Relaxed structures: MgIn2N2

In MgIn2N2, every In atom was replaced by Al, Ga or Tl. Each began in the structure of MgIn2N2, and the atoms and the lattice relaxed within its symmetry.

MgAl2N2 (R-3m), held on the lattice of MgIn2N2, relaxed in PBE (VASP):
{"group": "R-3m", "cell": {"a": 3.337, "c": 23.288}, "sites": [["Al", "6c", 0, 0, 0.438], ["Mg", "3a", 0, 0, 0], ["N", "6c", 0, 0, 0.2663]]}
